Crystal record: TaNb3As4P4 (P1)

This crystal was derived from NbAsP (C2/m; itself made from NbP2 by substitution) by replacing 25% of the Nb by Ta in an ordered pattern.

Method
We optimised the atoms and lattice with plane-wave r2SCAN. For comparison we relaxed it with the hybrid HSE06, PBEsol and the machine-learned potential PET-MAD-S 1.6.

Computing times, on virtual CPUs of a shared AMD EPYC server
Method | k-points | One run
r2SCAN | 6×4×4 | 2.1 min on 1 CPU
PBEsol | 6×4×4 | 89 s on 1 CPU
HSE06 | 4×3×3 | 71 s on 2 CPUs
PET-MAD-S 1.6 | n/a | under 1 s on 1 CPU
One run is the wall time to compute the 12-atom cell from scratch, at fixed geometry with those k-points, plus any analysis of its bands, orbitals and charges, which differs between methods. Semilocal runs correct the energies, forces and stresses of HSE06 for a coarse k-mesh, and a single run's time leaves them out.

The formation energy's elemental references include orthorhombic P.

Structure
The crystal is triclinic (P1). Its primitive cell in extended XYZ format, in Å:
12
Lattice="-2.1618 1.6713 -3.9995 0.0005 6.6885 0.0011 5.5572 -1.6724 -3.9905" pbc="T T T"
P 4.375 -0.001 -4.754
P 4.378 3.347 -4.746
P -0.986 6.687 -3.235
P -0.987 3.342 -3.237
As 1.309 1.666 -5.126
As 1.307 5.021 -5.126
As 2.094 5.015 -2.868
As 2.092 1.672 -2.863
Ta 2.606 6.688 -6.753
Nb 2.602 3.342 -6.752
Nb 0.793 0 -1.236
Nb 0.791 3.345 -1.236

Properties
Formation energy (eV/atom): r2SCAN gives −0.667, HSE06 gives −0.732, PBEsol gives −0.668, PET-MAD-S 1.6 gives −0.664
Volume per atom (Å³): r2SCAN gives 17.20, HSE06 gives 16.86, PBEsol gives 16.74, PET-MAD-S 1.6 gives 17.20
Bulk modulus (GPa): PBEsol gives 151, PET-MAD-S 1.6 gives 124
Shear modulus (GPa): PBEsol gives 101, PET-MAD-S 1.6 gives 79
Debye temperature from elasticity (K): PBEsol gives 480, PET-MAD-S 1.6 gives 425

It has no band gap in r2SCAN. It has none in HSE06 either.

Stability
At 0 K, r2SCAN finds no imaginary vibration at the zone centre.